Trigonal Sc2In3BN6 from first principles

Sc2In3BN6 was modelled from Sc2In3AlN6 (P3m1; itself made from ScN by substitution) by replacing Al by B.

Method
Structure relaxed by r2SCAN in the program VASP. Also run on that structure: G0W0@r2SCAN (VASP). Relaxed separately: PBEsol (VASP).

Computing times, on virtual CPUs of a shared Intel Xeon server
Method | k-points | One run
r2SCAN (VASP) | 10×10×2 | 4.4 min on 1 CPU
PBEsol (VASP) | 10×10×2 | 1.8 min on 1 CPU
HSE06 (VASP) | 5×5×1 | 4.4 min on 16 CPUs
G0W0@r2SCAN (VASP) | 6×6×1 | 24 min on 16 CPUs
One run is the wall time to compute the 12-atom cell from scratch, at fixed geometry with those k-points, plus any analysis of its bands, orbitals and charges, which differs between methods. Semilocal runs correct the energies, forces and stresses of HSE06 (VASP) for a coarse k-mesh, and a single run's time leaves them out.

A machine-learned potential finds that this structure, once disturbed, distorts and gains at least 392 meV per atom. The G0W0@r2SCAN k-mesh misses a band edge, which was reached by a step of 0.11 eV along the r2SCAN bands.

Structure
The crystal is trigonal (P3m1). Its primitive cell in extended XYZ format, in Å:
12
Lattice="1.5804 -2.7374 0 1.5804 2.7374 0 0 0 15.4262" pbc="T T T"
N 1.58 -0.912 1.655
N 0 0 3.546
N 1.58 0.912 6.356
N 1.58 -0.912 8.936
N 0 0 11.515
N 1.58 0.912 14.276
B 1.58 0.912 2.596
Sc 0 0 7.623
Sc 1.58 0.912 10.246
In 0 0 0.231
In 1.58 -0.912 4.965
In 1.58 -0.912 12.899

Properties
Property | Method and value
Band gap (eV) | r2SCAN gives 0.96, G0W0@r2SCAN gives 1.27, PBEsol gives 0.60
Formation energy (eV/atom) | r2SCAN gives −0.355, PBEsol gives −0.311
Volume per atom (Å³) | r2SCAN gives 11.12, PBEsol gives 10.95
Harmonic-mean electron mass (m_e) | r2SCAN gives 0.374, PBEsol gives 0.370

In r2SCAN the gap is indirect; the valence edge is mainly N p; the conduction edge is mainly Sc d and In s. The machine-learned potential SevenNet-l3i5 disagrees on the formation energy, giving −0.126 eV/atom. The hybrid HSE06 in the program VASP disagrees on the band gap, giving 1.62 eV.

Stability
At 0 K, r2SCAN finds a vibration that is very soft or unstable.